Relaxed structures: Pt3NiGeSi3

In Pt3NiGeSi3, every Pt atom was replaced by Co, Ru, Pd or Ir. Each began in the structure of Pt3NiGeSi3, and the atoms and the lattice relaxed within its symmetry.

Pt3NiGeSi3 (Pm), relaxed in optB88-vdW (SIESTA):
{"group": "Pm", "cell": {"a": 5.632, "b": 3.594, "c": 6.048, "beta": 90.61}, "sites": [["Ge", "1a", 0.2032, 0, 0.5979], ["Ni", "1b", 0.5066, 0.5, 0.7013], ["Pt", "1a", 0.5027, 0, 0.302], ["Pt", "1a", 0.9932, 0, 0.1932], ["Pt", "1b", 0.9851, 0.5, 0.8089], ["Si", "1a", 0.6747, 0, 0.9059], ["Si", "1b", 0.3239, 0.5, 0.0675], ["Si", "1b", 0.8105, 0.5, 0.4233]]}

Co3NiGeSi3 (Pm), relaxed in r2SCAN (VASP):
{"group": "Pm", "cell": {"a": 5.185, "b": 3.111, "c": 5.91, "beta": 90.15}, "sites": [["Co", "1a", 0.0027, 0, 0.8034], ["Co", "1a", 0.5074, 0, 0.7064], ["Co", "1b", 0.9924, 0.5, 0.1913], ["Ge", "1a", 0.1825, 0, 0.4342], ["Ni", "1b", 0.5031, 0.5, 0.2988], ["Si", "1a", 0.6909, 0, 0.0636], ["Si", "1b", 0.3093, 0.5, 0.9281], ["Si", "1b", 0.8118, 0.5, 0.5743]]}

Co3NiGeSi3 (Pm), relaxed in PBEsol (VASP):
{"group": "Pm", "cell": {"a": 5.211, "b": 3.087, "c": 5.88, "beta": 90.12}, "sites": [["Co", "1a", 0.0038, 0, 0.805], ["Co", "1a", 0.5083, 0, 0.7037], ["Co", "1b", 0.9912, 0.5, 0.19], ["Ge", "1a", 0.1837, 0, 0.4336], ["Ni", "1b", 0.5026, 0.5, 0.3009], ["Si", "1a", 0.6913, 0, 0.064], ["Si", "1b", 0.3085, 0.5, 0.9282], ["Si", "1b", 0.8107, 0.5, 0.5745]]}

Co3NiGeSi3 (Pm), relaxed in optB88-vdW (SIESTA):
{"group": "Pm", "cell": {"a": 5.245, "b": 3.197, "c": 5.958, "beta": 90.16}, "sites": [["Co", "1a", 0.0026, 0, 0.8032], ["Co", "1a", 0.5073, 0, 0.7075], ["Co", "1b", 0.9922, 0.5, 0.1909], ["Ge", "1a", 0.1848, 0, 0.4312], ["Ni", "1b", 0.5037, 0.5, 0.2979], ["Si", "1a", 0.6929, 0, 0.0665], ["Si", "1b", 0.3069, 0.5, 0.9255], ["Si", "1b", 0.8095, 0.5, 0.5772]]}

Ru3NiGeSi3 (Pm), relaxed in r2SCAN (VASP):
{"group": "Pm", "cell": {"a": 5.675, "b": 3.004, "c": 6.3, "beta": 90.14}, "sites": [["Ge", "1a", 0.1951, 0, 0.5571], ["Ni", "1b", 0.5006, 0.5, 0.7075], ["Ru", "1a", 0.007, 0, 0.1889], ["Ru", "1a", 0.5114, 0, 0.2973], ["Ru", "1b", 0.9851, 0.5, 0.809], ["Si", "1a", 0.6775, 0, 0.9395], ["Si", "1b", 0.3154, 0.5, 0.0549], ["Si", "1b", 0.808, 0.5, 0.4458]]}

Ru3NiGeSi3 (Pm), relaxed in PBEsol (VASP):
{"group": "Pm", "cell": {"a": 5.681, "b": 2.974, "c": 6.278, "beta": 90.16}, "sites": [["Ge", "1a", 0.1963, 0, 0.5576], ["Ni", "1b", 0.5002, 0.5, 0.7047], ["Ru", "1a", 0.0071, 0, 0.1894], ["Ru", "1a", 0.5114, 0, 0.2974], ["Ru", "1b", 0.9845, 0.5, 0.8104], ["Si", "1a", 0.6778, 0, 0.9397], ["Si", "1b", 0.3149, 0.5, 0.0532], ["Si", "1b", 0.8078, 0.5, 0.4476]]}

Ru3NiGeSi3 (Pm), relaxed in optB88-vdW (SIESTA):
{"group": "Pm", "cell": {"a": 5.761, "b": 3.048, "c": 6.35, "beta": 90.21}, "sites": [["Ge", "1a", 0.1984, 0, 0.5584], ["Ni", "1b", 0.5016, 0.5, 0.708], ["Ru", "1a", 0.0059, 0, 0.1899], ["Ru", "1a", 0.5113, 0, 0.2952], ["Ru", "1b", 0.9849, 0.5, 0.8087], ["Si", "1a", 0.6802, 0, 0.9392], ["Si", "1b", 0.3118, 0.5, 0.0555], ["Si", "1b", 0.806, 0.5, 0.4451]]}

Pd3NiGeSi3 (Pm), relaxed in r2SCAN (VASP):
{"group": "Pm", "cell": {"a": 5.563, "b": 3.426, "c": 6.058, "beta": 90.4}, "sites": [["Ge", "1a", 0.1964, 0, 0.5864], ["Ni", "1b", 0.5042, 0.5, 0.6975], ["Pd", "1a", 0.5085, 0, 0.3059], ["Pd", "1a", 0.999, 0, 0.1915], ["Pd", "1b", 0.9844, 0.5, 0.8135], ["Si", "1a", 0.666, 0, 0.9143], ["Si", "1b", 0.3281, 0.5, 0.0583], ["Si", "1b", 0.8134, 0.5, 0.4326]]}

Pd3NiGeSi3 (Pm), relaxed in PBEsol (VASP):
{"group": "Pm", "cell": {"a": 5.546, "b": 3.409, "c": 6.011, "beta": 90.41}, "sites": [["Ge", "1a", 0.1961, 0, 0.5879], ["Ni", "1b", 0.5028, 0.5, 0.695], ["Pd", "1a", 0.0012, 0, 0.1898], ["Pd", "1a", 0.5102, 0, 0.3077], ["Pd", "1b", 0.9821, 0.5, 0.815], ["Si", "1a", 0.6665, 0, 0.9131], ["Si", "1b", 0.3268, 0.5, 0.0602], ["Si", "1b", 0.8143, 0.5, 0.4312]]}

Pd3NiGeSi3 (Pm), relaxed in optB88-vdW (SIESTA):
{"group": "Pm", "cell": {"a": 5.686, "b": 3.449, "c": 6.128, "beta": 90.33}, "sites": [["Ge", "1a", 0.1999, 0, 0.5875], ["Ni", "1b", 0.5063, 0.5, 0.6984], ["Pd", "1a", 0.5084, 0, 0.3041], ["Pd", "1a", 0.998, 0, 0.1914], ["Pd", "1b", 0.9835, 0.5, 0.8141], ["Si", "1a", 0.6701, 0, 0.9133], ["Si", "1b", 0.3233, 0.5, 0.0599], ["Si", "1b", 0.8104, 0.5, 0.4312]]}

Ir3NiGeSi3 (Pm), relaxed in PBEsol (VASP):
{"group": "Pm", "cell": {"a": 5.406, "b": 3.389, "c": 6.11, "beta": 90.25}, "sites": [["Ge", "1a", 0.1893, 0, 0.576], ["Ir", "1a", 0.0034, 0, 0.1964], ["Ir", "1a", 0.5091, 0, 0.2944], ["Ir", "1b", 0.9879, 0.5, 0.8042], ["Ni", "1b", 0.4993, 0.5, 0.7069], ["Si", "1a", 0.6808, 0, 0.9208], ["Si", "1b", 0.315, 0.5, 0.0705], ["Si", "1b", 0.8152, 0.5, 0.4309]]}

Ir3NiGeSi3 (Pm), relaxed in optB88-vdW (SIESTA):
{"group": "Pm", "cell": {"a": 5.484, "b": 3.461, "c": 6.184, "beta": 90.36}, "sites": [["Ge", "1a", 0.1935, 0, 0.5785], ["Ir", "1a", 0.0005, 0, 0.1981], ["Ir", "1a", 0.5066, 0, 0.2899], ["Ir", "1b", 0.9888, 0.5, 0.8033], ["Ni", "1b", 0.5016, 0.5, 0.7088], ["Si", "1a", 0.6845, 0, 0.9197], ["Si", "1b", 0.3108, 0.5, 0.0732], ["Si", "1b", 0.8137, 0.5, 0.4284]]}

Ru3NiGeSi3 (Pm), held on the lattice of Pt3NiGeSi3, relaxed in r2SCAN (VASP):
{"group": "Pm", "cell": {"a": 5.521, "b": 3.555, "c": 5.972, "beta": 90.58}, "sites": [["Ge", "1a", 0.1881, 0, 0.5798], ["Ni", "1b", 0.499, 0.5, 0.7108], ["Ru", "1a", 0.0112, 0, 0.1893], ["Ru", "1a", 0.5136, 0, 0.2951], ["Ru", "1b", 0.9811, 0.5, 0.8081], ["Si", "1a", 0.6778, 0, 0.9184], ["Si", "1b", 0.3164, 0.5, 0.0775], ["Si", "1b", 0.8126, 0.5, 0.421]]}

Ru3NiGeSi3 (Pm), held on the lattice of Pt3NiGeSi3, relaxed in PBEsol (VASP):
{"group": "Pm", "cell": {"a": 5.499, "b": 3.547, "c": 5.933, "beta": 90.57}, "sites": [["Ge", "1a", 0.188, 0, 0.5818], ["Ni", "1b", 0.4964, 0.5, 0.7068], ["Ru", "1a", 0.0127, 0, 0.1885], ["Ru", "1a", 0.5158, 0, 0.2966], ["Ru", "1b", 0.9794, 0.5, 0.8109], ["Si", "1a", 0.677, 0, 0.9152], ["Si", "1b", 0.3168, 0.5, 0.0801], ["Si", "1b", 0.814, 0.5, 0.4201]]}

Ru3NiGeSi3 (Pm), held on the lattice of Pt3NiGeSi3, relaxed in optB88-vdW (SIESTA):
{"group": "Pm", "cell": {"a": 5.632, "b": 3.594, "c": 6.048, "beta": 90.61}, "sites": [["Ge", "1a", 0.1964, 0, 0.5819], ["Ni", "1b", 0.5008, 0.5, 0.7142], ["Ru", "1a", 0.0091, 0, 0.1938], ["Ru", "1a", 0.513, 0, 0.2888], ["Ru", "1b", 0.9818, 0.5, 0.8045], ["Si", "1a", 0.6872, 0, 0.9157], ["Si", "1b", 0.3057, 0.5, 0.0822], ["Si", "1b", 0.8061, 0.5, 0.4188]]}
